Orthorhombic Dy2CrSbO7 from first principles

The starting structure is Materials Project mp-1225509.

Method
VASP relaxed the atoms and the lattice in PBE+U, with PBE PAW potentials (O, Cr_pv, Sb, Dy_3), a 520 eV cutoff, Gaussian smearing of 0.05 eV, U = 3.7 eV on Cr d and 4×4×4 k-points along the computed cell's own vectors. r2SCAN was run once at that geometry, with no U, from the same starting spins. Its potential for Cr has the 3p shell in the core. The spins are collinear and spin–orbit coupling is left out, so no moment has an orbital part. An atom's moment is the part within a sphere round it, so the atoms' moments needn't add up to the cell's. In a test, such moments on V to Ni lay typically 0.2 to 0.4 μB from measured ordered moments. In a test, a search of spin orders like the one below ended with antiparallel spins for three in four known antiferromagnets, and with parallel ones for seven in eight ferromagnets.

Computing times, on virtual CPUs of a shared Intel Xeon server
Method | k-points | Work | Runs | Total CPU time
PBE+U (VASP) | 4×4×4 | 1 cell of 22 atoms, relaxed | 3 | 59 min
r2SCAN (VASP) | 4×4×4 | 1 cell of 22 atoms, fixed geometry | 1 | 50 min
A total includes any relaxation, mostly from another method's geometry, and further runs for band edges, spin states, other properties or references, whose cells and meshes can differ.

The 4f electrons of Dy are frozen in the core, as in Dy³⁺, so no computed moment includes theirs. By Hund's rules the free ion has 10 μB, from spin and orbit together, and a crystal's field can lower that. The PBE+U formation energy is against the pure elements, each relaxed by the same method but with no U on Cr. It includes the fitted corrections of Wang et al. (2021) that the Materials Project uses: −0.687 eV for each O and −1.999 eV for each Cr. In a test on known compounds, such values lay typically 0.05 eV per atom from measured enthalpies, and over 0.18 in one case of ten. It doesn't show whether the crystal is stable against other compounds.

Results
Net spin moment of the 22-atom cell, without the 4f electrons of Dy: PBE+U gives 6.00 μB, r2SCAN gives 6.00 μB
Formation energy: PBE+U gives −3.053 eV/atom
Volume: PBE+U gives 12.40 Å³ per atom

In PBE+U the state given has parallel spins, and a gap at the computed k-points. Its spins started with sizes of 4 μB on Cr. The crystal was first relaxed from a start with parallel spins, and one other pattern of signs was then tried at that geometry. The first state is the one given. The other had antiparallel spins that cancel, and lay 8 meV per atom of Cr above it. So small a difference leaves the true order open. The relaxation kept the symmetry of the atoms and their starting spins. Any distortions of under 0.02 Å were then averaged out.

Structure
The crystal is orthorhombic, Imma (No. 74), with a = 7.250 Å, b = 7.333 Å, c = 10.261 Å. These and the sites are of the conventional cell, and the computed one has 22 atoms.

Element | Site | Position | Spin moment in PBE+U, without the 4f electrons of Dy (μB) | Spin moment in r2SCAN, without the 4f electrons of Dy (μB)
O | 4e | 0, 3/4, 0.1594 | −0.02 | 0.00
O | 4e | 0, 1/4, 0.4183 | 0.00 | 0.00
O | 16j | 0.2055, 0.0368, 0.6262 | −0.01 | −0.01
O | 4e | 0, 1/4, 0.1275 | 0.00 | 0.00
Cr | 4d | 1/4, 1/4, 3/4 | 2.96 | 2.90
Sb | 4b | 0, 0, 1/2 | 0.01 | 0.01
Dy | 4c | 1/4, 1/4, 1/4 | 0.01 | 0.01
Dy | 4a | 0, 0, 0 | 0.02 | 0.02